Relaxed structures: Zr2TiSiO8

In Zr2TiSiO8, one Zr atom in 8 (site 1 of 2) was replaced by Nb, Hf or Bi. All runs used one cell of 48 atoms, in which the atoms and the lattice relaxed.

Zr2TiSiO8 (Cmm2), relaxed in HSEsol:
{"group": "Cmm2", "cell": {"a": 6.445, "b": 6.498, "c": 6.069}, "sites": [["O", "4d", 0.1818, 0, 0.9644], ["O", "4d", 0.1915, 0, 0.5313], ["O", "4e", 0, 0.2879, 0.7352], ["O", "4e", 0, 0.3122, 0.2655], ["Si", "2a", 0, 0, 0.7442], ["Ti", "2b", 0, 0.5, 0.5149], ["Zr", "2a", 0, 0, 0.2568], ["Zr", "2b", 0, 0.5, 0.9915]]}

Nb substituting for Zr (site 1 of 2) in Zr2TiSiO8 (Cmm2), 1 in 8, spin-polarized, relaxed in HSE06:
{"group": "Fmm2", "cell": {"a": 12.945, "b": 13.098, "c": 12.148}, "sites": [["Nb", "4a", 0, 0, 0.2641], ["O", "8c", 0, 0.0919, 0.1269], ["O", "8c", 0, 0.0947, 0.6202], ["O", "8c", 0, 0.1047, 0.886], ["O", "8c", 0, 0.1107, 0.3696], ["O", "8d", 0.154, 0, 0.985], ["O", "8d", 0.155, 0, 0.2679], ["O", "8d", 0.155, 0, 0.4833], ["O", "8d", 0.1611, 0, 0.7681], ["O", "16e", 0.0915, 0.2444, 0.7669], ["O", "16e", 0.0953, 0.2497, 0.4835], ["O", "16e", 0.2471, 0.1558, 0.1168], ["O", "16e", 0.2489, 0.1439, 0.382], ["Si", "8c", 0, 0.2462, 0.876], ["Si", "8d", 0.2498, 0, 0.3784], ["Ti", "4a", 0, 0, 0.4899], ["Ti", "4a", 0, 0, 0.9965], ["Ti", "8b", 0.25, 0.25, 0.4919], ["Zr", "4a", 0, 0, 0.7541], ["Zr", "8b", 0.25, 0.25, 0.2534], ["Zr", "8c", 0, 0.2499, 0.6214], ["Zr", "8d", 0.2498, 0, 0.6212]]}

Nb substituting for Zr (site 1 of 2) in Zr2TiSiO8 (Cmm2), 1 in 8, spin-polarized, relaxed in PBEsol:
{"group": "Fmm2", "cell": {"a": 12.951, "b": 13.108, "c": 12.154}, "sites": [["Nb", "4a", 0, 0, 0.2623], ["O", "8c", 0, 0.0919, 0.1257], ["O", "8c", 0, 0.0947, 0.6181], ["O", "8c", 0, 0.1052, 0.8846], ["O", "8c", 0, 0.1109, 0.3742], ["O", "8d", 0.154, 0, 0.9848], ["O", "8d", 0.1541, 0, 0.4838], ["O", "8d", 0.1547, 0, 0.2681], ["O", "8d", 0.1605, 0, 0.7677], ["O", "16e", 0.0918, 0.2454, 0.7671], ["O", "16e", 0.0959, 0.2494, 0.9844], ["O", "16e", 0.2472, 0.1554, 0.1169], ["O", "16e", 0.2487, 0.1434, 0.3817], ["Si", "8c", 0, 0.2471, 0.8768], ["Si", "8d", 0.2498, 0, 0.3783], ["Ti", "4a", 0, 0, 0.4888], ["Ti", "4a", 0, 0, 0.9952], ["Ti", "8b", 0.25, 0.25, 0.4921], ["Zr", "4a", 0, 0, 0.7526], ["Zr", "8b", 0.25, 0.25, 0.2529], ["Zr", "8c", 0, 0.2494, 0.1219], ["Zr", "8d", 0.2499, 0, 0.6214]]}

Nb substituting for Zr (site 1 of 2) in Zr2TiSiO8 (Cmm2), 1 in 8, spin-polarized, relaxed in r2SCAN:
{"group": "Fmm2", "cell": {"a": 12.965, "b": 13.128, "c": 12.192}, "sites": [["Nb", "4a", 0, 0, 0.263], ["O", "8c", 0, 0.092, 0.1257], ["O", "8c", 0, 0.0946, 0.6186], ["O", "8c", 0, 0.1055, 0.8848], ["O", "8c", 0, 0.1114, 0.3736], ["O", "8d", 0.1542, 0, 0.9844], ["O", "8d", 0.1545, 0, 0.4832], ["O", "8d", 0.1548, 0, 0.2685], ["O", "8d", 0.161, 0, 0.7681], ["O", "16e", 0.0915, 0.2451, 0.7675], ["O", "16e", 0.0956, 0.2495, 0.9837], ["O", "16e", 0.2474, 0.1556, 0.117], ["O", "16e", 0.2488, 0.143, 0.3818], ["Si", "8c", 0, 0.2468, 0.8765], ["Si", "8d", 0.2498, 0, 0.3782], ["Ti", "4a", 0, 0, 0.4886], ["Ti", "4a", 0, 0, 0.9956], ["Ti", "8b", 0.25, 0.25, 0.492], ["Zr", "4a", 0, 0, 0.7534], ["Zr", "8b", 0.25, 0.25, 0.2535], ["Zr", "8c", 0, 0.2498, 0.1216], ["Zr", "8d", 0.2499, 0, 0.6211]]}

Nb substituting for Zr (site 1 of 2) in Zr2TiSiO8 (Cmm2), 1 in 8, spin-polarized, relaxed in HSEsol:
{"group": "Fmm2", "cell": {"a": 12.856, "b": 13.008, "c": 12.091}, "sites": [["Nb", "4a", 0, 0, 0.2637], ["O", "8c", 0, 0.0919, 0.1265], ["O", "8c", 0, 0.0946, 0.6193], ["O", "8c", 0, 0.1049, 0.8858], ["O", "8c", 0, 0.1112, 0.371], ["O", "8d", 0.1537, 0, 0.985], ["O", "8d", 0.1546, 0, 0.4833], ["O", "8d", 0.1548, 0, 0.2679], ["O", "8d", 0.1609, 0, 0.768], ["O", "16e", 0.0916, 0.2444, 0.767], ["O", "16e", 0.0958, 0.25, 0.4837], ["O", "16e", 0.2469, 0.1558, 0.1166], ["O", "16e", 0.2489, 0.1434, 0.3819], ["Si", "8c", 0, 0.2463, 0.8763], ["Si", "8d", 0.2499, 0, 0.3784], ["Ti", "4a", 0, 0, 0.4893], ["Ti", "4a", 0, 0, 0.9965], ["Ti", "8b", 0.25, 0.25, 0.4921], ["Zr", "4a", 0, 0, 0.7539], ["Zr", "8b", 0.25, 0.25, 0.2534], ["Zr", "8c", 0, 0.25, 0.6216], ["Zr", "8d", 0.2496, 0, 0.6213]]}

Hf substituting for Zr (site 1 of 2) in Zr2TiSiO8 (Cmm2), 1 in 8, relaxed in HSE06:
{"group": "Fmm2", "cell": {"a": 12.974, "b": 13.089, "c": 12.188}, "sites": [["Hf", "4a", 0, 0, 0.2546], ["O", "8c", 0, 0.0939, 0.1186], ["O", "8c", 0, 0.0939, 0.6173], ["O", "8c", 0, 0.1053, 0.883], ["O", "8c", 0, 0.1058, 0.3816], ["O", "8d", 0.1544, 0, 0.4842], ["O", "8d", 0.1548, 0, 0.9843], ["O", "8d", 0.1589, 0, 0.2676], ["O", "8d", 0.1593, 0, 0.7678], ["O", "16e", 0.0908, 0.2496, 0.7679], ["O", "16e", 0.0953, 0.25, 0.4843], ["O", "16e", 0.2498, 0.1443, 0.3824], ["O", "16e", 0.2499, 0.1561, 0.1174], ["Si", "8c", 0, 0.2494, 0.3777], ["Si", "8d", 0.2498, 0, 0.3776], ["Ti", "4a", 0, 0, 0.4927], ["Ti", "4a", 0, 0, 0.9923], ["Ti", "8b", 0.25, 0.25, 0.4923], ["Zr", "4a", 0, 0, 0.7542], ["Zr", "8b", 0.25, 0.25, 0.2541], ["Zr", "8c", 0, 0.2497, 0.1215], ["Zr", "8d", 0.2497, 0, 0.1214]]}

Hf substituting for Zr (site 1 of 2) in Zr2TiSiO8 (Cmm2), 1 in 8, relaxed in PBEsol:
{"group": "Fmm2", "cell": {"a": 12.979, "b": 13.109, "c": 12.188}, "sites": [["Hf", "4a", 0, 0, 0.2541], ["O", "8c", 0, 0.0941, 0.1189], ["O", "8c", 0, 0.0943, 0.6172], ["O", "8c", 0, 0.1057, 0.8828], ["O", "8c", 0, 0.1061, 0.3812], ["O", "8d", 0.1541, 0, 0.4846], ["O", "8d", 0.1544, 0, 0.9846], ["O", "8d", 0.1583, 0, 0.2676], ["O", "8d", 0.159, 0, 0.7678], ["O", "16e", 0.0912, 0.2494, 0.7679], ["O", "16e", 0.0956, 0.25, 0.4846], ["O", "16e", 0.2498, 0.1439, 0.3822], ["O", "16e", 0.2499, 0.1557, 0.1173], ["Si", "8c", 0, 0.2496, 0.3778], ["Si", "8d", 0.2497, 0, 0.3778], ["Ti", "4a", 0, 0, 0.4926], ["Ti", "4a", 0, 0, 0.9924], ["Ti", "8b", 0.25, 0.25, 0.4923], ["Zr", "4a", 0, 0, 0.7534], ["Zr", "8b", 0.25, 0.25, 0.2533], ["Zr", "8c", 0, 0.2497, 0.1219], ["Zr", "8d", 0.2494, 0, 0.1219]]}

Hf substituting for Zr (site 1 of 2) in Zr2TiSiO8 (Cmm2), 1 in 8, relaxed in r2SCAN:
{"group": "Fmm2", "cell": {"a": 12.993, "b": 13.123, "c": 12.227}, "sites": [["Hf", "4a", 0, 0, 0.2547], ["O", "8c", 0, 0.0939, 0.1192], ["O", "8c", 0, 0.0941, 0.6173], ["O", "8c", 0, 0.106, 0.8829], ["O", "8c", 0, 0.1064, 0.381], ["O", "8d", 0.1543, 0, 0.4841], ["O", "8d", 0.1546, 0, 0.984], ["O", "8d", 0.1584, 0, 0.268], ["O", "8d", 0.1593, 0, 0.7682], ["O", "16e", 0.091, 0.2494, 0.7682], ["O", "16e", 0.0954, 0.2499, 0.484], ["O", "16e", 0.2498, 0.1559, 0.1174], ["O", "16e", 0.2498, 0.1435, 0.3822], ["Si", "8c", 0, 0.2495, 0.3776], ["Si", "8d", 0.2496, 0, 0.3776], ["Ti", "4a", 0, 0, 0.4926], ["Ti", "4a", 0, 0, 0.9924], ["Ti", "8b", 0.25, 0.25, 0.4923], ["Zr", "4a", 0, 0, 0.7541], ["Zr", "8b", 0.25, 0.25, 0.254], ["Zr", "8c", 0, 0.2496, 0.1216], ["Zr", "8d", 0.2493, 0, 0.1217]]}

Hf substituting for Zr (site 1 of 2) in Zr2TiSiO8 (Cmm2), 1 in 8, relaxed in HSEsol:
{"group": "Fmm2", "cell": {"a": 12.885, "b": 12.997, "c": 12.131}, "sites": [["Hf", "4a", 0, 0, 0.2547], ["O", "8c", 0, 0.0938, 0.1185], ["O", "8c", 0, 0.0939, 0.617], ["O", "8c", 0, 0.1057, 0.8829], ["O", "8c", 0, 0.1063, 0.3815], ["O", "8d", 0.154, 0, 0.4843], ["O", "8d", 0.1544, 0, 0.9844], ["O", "8d", 0.1587, 0, 0.2675], ["O", "8d", 0.1592, 0, 0.7678], ["O", "16e", 0.0909, 0.2495, 0.7678], ["O", "16e", 0.0957, 0.2499, 0.4843], ["O", "16e", 0.2498, 0.1439, 0.3823], ["O", "16e", 0.2499, 0.1561, 0.1172], ["Si", "8c", 0, 0.2493, 0.3778], ["Si", "8d", 0.2497, 0, 0.3778], ["Ti", "4a", 0, 0, 0.493], ["Ti", "4a", 0, 0, 0.9926], ["Ti", "8b", 0.25, 0.25, 0.4926], ["Zr", "4a", 0, 0, 0.7543], ["Zr", "8b", 0.25, 0.25, 0.2542], ["Zr", "8c", 0, 0.2497, 0.1216], ["Zr", "8d", 0.2496, 0, 0.1216]]}

Bi substituting for Zr (site 1 of 2) in Zr2TiSiO8 (Cmm2), 1 in 8, spin-polarized, relaxed in HSE06:
{"group": "Fmm2", "cell": {"a": 13.026, "b": 13.11, "c": 12.254}, "sites": [["Bi", "4a", 0, 0, 0.2574], ["O", "8c", 0, 0.0933, 0.6184], ["O", "8c", 0, 0.0954, 0.1103], ["O", "8c", 0, 0.1067, 0.8803], ["O", "8c", 0, 0.11, 0.3908], ["O", "8d", 0.1542, 0, 0.4818], ["O", "8d", 0.1555, 0, 0.9847], ["O", "8d", 0.1581, 0, 0.7685], ["O", "8d", 0.1652, 0, 0.2656], ["O", "16e", 0.0907, 0.2483, 0.2677], ["O", "16e", 0.0957, 0.2484, 0.9851], ["O", "16e", 0.2462, 0.1561, 0.6177], ["O", "16e", 0.2494, 0.1448, 0.8825], ["Si", "8c", 0, 0.2478, 0.8782], ["Si", "8d", 0.248, 0, 0.8781], ["Ti", "4a", 0, 0, 0.4945], ["Ti", "4a", 0, 0, 0.9922], ["Ti", "8b", 0.25, 0.25, 0.4925], ["Zr", "4a", 0, 0, 0.7553], ["Zr", "8b", 0.25, 0.25, 0.2543], ["Zr", "8c", 0, 0.2493, 0.6214], ["Zr", "8d", 0.2461, 0, 0.6194]]}

Bi substituting for Zr (site 1 of 2) in Zr2TiSiO8 (Cmm2), 1 in 8, spin-polarized, relaxed in PBEsol:
{"group": "Fmm2", "cell": {"a": 13.035, "b": 13.134, "c": 12.264}, "sites": [["Bi", "4a", 0, 0, 0.257], ["O", "8c", 0, 0.0935, 0.6186], ["O", "8c", 0, 0.096, 0.1099], ["O", "8c", 0, 0.1071, 0.8801], ["O", "8c", 0, 0.1113, 0.3919], ["O", "8d", 0.1536, 0, 0.481], ["O", "8d", 0.1554, 0, 0.9854], ["O", "8d", 0.1577, 0, 0.7687], ["O", "8d", 0.1659, 0, 0.2645], ["O", "16e", 0.091, 0.2481, 0.2679], ["O", "16e", 0.096, 0.2481, 0.9856], ["O", "16e", 0.2444, 0.1558, 0.6176], ["O", "16e", 0.2493, 0.1444, 0.8823], ["Si", "8c", 0, 0.2478, 0.8785], ["Si", "8d", 0.2479, 0, 0.8781], ["Ti", "4a", 0, 0, 0.4946], ["Ti", "4a", 0, 0, 0.9921], ["Ti", "8b", 0.25, 0.25, 0.4925], ["Zr", "4a", 0, 0, 0.7549], ["Zr", "8b", 0.25, 0.25, 0.2536], ["Zr", "8c", 0, 0.2492, 0.622], ["Zr", "8d", 0.2447, 0, 0.6191]]}

Bi substituting for Zr (site 1 of 2) in Zr2TiSiO8 (Cmm2), 1 in 8, spin-polarized, relaxed in r2SCAN:
{"group": "Fmm2", "cell": {"a": 13.049, "b": 13.147, "c": 12.301}, "sites": [["Bi", "4a", 0, 0, 0.2574], ["O", "8c", 0, 0.0934, 0.6186], ["O", "8c", 0, 0.0956, 0.1103], ["O", "8c", 0, 0.1076, 0.88], ["O", "8c", 0, 0.111, 0.3911], ["O", "8d", 0.154, 0, 0.4811], ["O", "8d", 0.1554, 0, 0.9846], ["O", "8d", 0.1581, 0, 0.7689], ["O", "8d", 0.1655, 0, 0.2654], ["O", "16e", 0.0908, 0.2481, 0.2681], ["O", "16e", 0.0958, 0.2483, 0.985], ["O", "16e", 0.2454, 0.1559, 0.6177], ["O", "16e", 0.2493, 0.144, 0.8823], ["Si", "8c", 0, 0.2477, 0.8783], ["Si", "8d", 0.248, 0, 0.878], ["Ti", "4a", 0, 0, 0.4945], ["Ti", "4a", 0, 0, 0.9923], ["Ti", "8b", 0.25, 0.25, 0.4924], ["Zr", "4a", 0, 0, 0.7555], ["Zr", "8b", 0.25, 0.25, 0.2542], ["Zr", "8c", 0, 0.2492, 0.6217], ["Zr", "8d", 0.2456, 0, 0.6192]]}

Bi substituting for Zr (site 1 of 2) in Zr2TiSiO8 (Cmm2), 1 in 8, spin-polarized, relaxed in HSEsol:
{"group": "Fmm2", "cell": {"a": 12.932, "b": 13.019, "c": 12.198}, "sites": [["Bi", "4a", 0, 0, 0.2576], ["O", "8c", 0, 0.0933, 0.6183], ["O", "8c", 0, 0.0953, 0.1105], ["O", "8c", 0, 0.107, 0.8803], ["O", "8c", 0, 0.1104, 0.3907], ["O", "8d", 0.1537, 0, 0.4816], ["O", "8d", 0.1551, 0, 0.9849], ["O", "8d", 0.1582, 0, 0.7683], ["O", "8d", 0.1649, 0, 0.2653], ["O", "16e", 0.0908, 0.2482, 0.2677], ["O", "16e", 0.0961, 0.2484, 0.9852], ["O", "16e", 0.2457, 0.1561, 0.6174], ["O", "16e", 0.2494, 0.1443, 0.8824], ["Si", "8c", 0, 0.2478, 0.8784], ["Si", "8d", 0.2481, 0, 0.8782], ["Ti", "4a", 0, 0, 0.4947], ["Ti", "4a", 0, 0, 0.9925], ["Ti", "8b", 0.25, 0.25, 0.4927], ["Zr", "4a", 0, 0, 0.7555], ["Zr", "8b", 0.25, 0.25, 0.2544], ["Zr", "8c", 0, 0.2493, 0.6217], ["Zr", "8d", 0.2458, 0, 0.6195]]}
